Relaxed structures: Ti3MoNi2

One point defect at a time was put into Ti3MoNi2: Ti vacancy (next to 8 Ni and 6 Ti); Ti vacancy (next to 4 Mo, 4 Ni and 6 Ti); Ti-on-Ni antisite. The perfect cell has 24 atoms. Its lattice was held, and the atoms relaxed.

A neutral Ti vacancy (next to 8 Ni and 6 Ti) in Ti3MoNi2 (P4/mmm), 24-atom cell, relaxed in r2SCAN:
{"group": "I4/mmm", "cell": {"a": 6.217, "c": 17.598}, "sites": [["Mo", "8f", 0.25, 0.25, 0.25], ["Ni", "16m", 0.2346, 0.2346, 0.4219], ["Ti", "2b", 0, 0, 0.5], ["Ti", "4c", 0, 0.5, 0], ["Ti", "4e", 0, 0, 0.151], ["Ti", "4e", 0, 0, 0.332], ["Ti", "8g", 0, 0.5, 0.1639]]}

A neutral Ti vacancy (next to 8 Ni and 6 Ti) in Ti3MoNi2 (P4/mmm), 24-atom cell, relaxed in PBEsol:
{"group": "I4/mmm", "cell": {"a": 6.176, "c": 17.442}, "sites": [["Mo", "8f", 0.25, 0.25, 0.25], ["Ni", "16m", 0.2374, 0.2374, 0.422], ["Ti", "2b", 0, 0, 0.5], ["Ti", "4c", 0, 0.5, 0], ["Ti", "4e", 0, 0, 0.152], ["Ti", "4e", 0, 0, 0.3325], ["Ti", "8g", 0, 0.5, 0.1642]]}

A neutral Ti vacancy (next to 4 Mo, 4 Ni and 6 Ti) in Ti3MoNi2 (P4/mmm), 24-atom cell, relaxed in r2SCAN:
{"group": "I4mm", "cell": {"a": 6.217, "c": 17.598}, "sites": [["Mo", "8c", 0.2456, 0.2456, 0.2471], ["Ni", "8c", 0.2226, 0.2226, 0.5744], ["Ni", "8c", 0.2339, 0.2339, 0.9237], ["Ti", "2a", 0, 0, 0.031], ["Ti", "2a", 0, 0, 0.3325], ["Ti", "2a", 0, 0, 0.4933], ["Ti", "2a", 0, 0, 0.6703], ["Ti", "2a", 0, 0, 0.8424], ["Ti", "4b", 0, 0.5, 0.1603], ["Ti", "4b", 0, 0.5, 0.333], ["Ti", "4b", 0, 0.5, 0.4993]]}

A neutral Ti vacancy (next to 4 Mo, 4 Ni and 6 Ti) in Ti3MoNi2 (P4/mmm), 24-atom cell, relaxed in PBEsol:
{"group": "I4mm", "cell": {"a": 6.176, "c": 17.442}, "sites": [["Mo", "8c", 0.246, 0.246, 0.247], ["Ni", "8c", 0.2246, 0.2246, 0.5749], ["Ni", "8c", 0.2312, 0.2312, 0.9239], ["Ti", "2a", 0, 0, 0.0288], ["Ti", "2a", 0, 0, 0.3329], ["Ti", "2a", 0, 0, 0.4929], ["Ti", "2a", 0, 0, 0.6697], ["Ti", "2a", 0, 0, 0.8406], ["Ti", "4b", 0, 0.5, 0.1611], ["Ti", "4b", 0, 0.5, 0.3334], ["Ti", "4b", 0, 0.5, 0.4991]]}

A neutral Ti-on-Ni antisite in Ti3MoNi2 (P4/mmm), 24-atom cell, relaxed in r2SCAN:
{"group": "I4mm", "cell": {"a": 6.217, "c": 17.598}, "sites": [["Mo", "2a", 0, 0, 0.0009], ["Mo", "2a", 0, 0, 0.4954], ["Mo", "4b", 0, 0.5, 0.0024], ["Ni", "2a", 0, 0, 0.1728], ["Ni", "2a", 0, 0, 0.6703], ["Ni", "2a", 0, 0, 0.8261], ["Ni", "4b", 0, 0.5, 0.1724], ["Ni", "4b", 0, 0.5, 0.3262], ["Ti", "2a", 0, 0, 0.3357], ["Ti", "8c", 0.2432, 0.2432, 0.9155], ["Ti", "8c", 0.2458, 0.2458, 0.7484], ["Ti", "8c", 0.2491, 0.2491, 0.0854]]}

A neutral Ti-on-Ni antisite in Ti3MoNi2 (P4/mmm), 24-atom cell, relaxed in PBEsol:
{"group": "I4mm", "cell": {"a": 6.176, "c": 17.442}, "sites": [["Mo", "2a", 0, 0, 0.0003], ["Mo", "2a", 0, 0, 0.497], ["Mo", "4b", 0, 0.5, 0.0024], ["Ni", "2a", 0, 0, 0.1711], ["Ni", "2a", 0, 0, 0.6703], ["Ni", "2a", 0, 0, 0.8269], ["Ni", "4b", 0, 0.5, 0.1721], ["Ni", "4b", 0, 0.5, 0.3267], ["Ti", "2a", 0, 0, 0.3334], ["Ti", "8c", 0.2445, 0.2445, 0.9155], ["Ti", "8c", 0.2462, 0.2462, 0.7486], ["Ti", "8c", 0.2491, 0.2491, 0.0855]]}
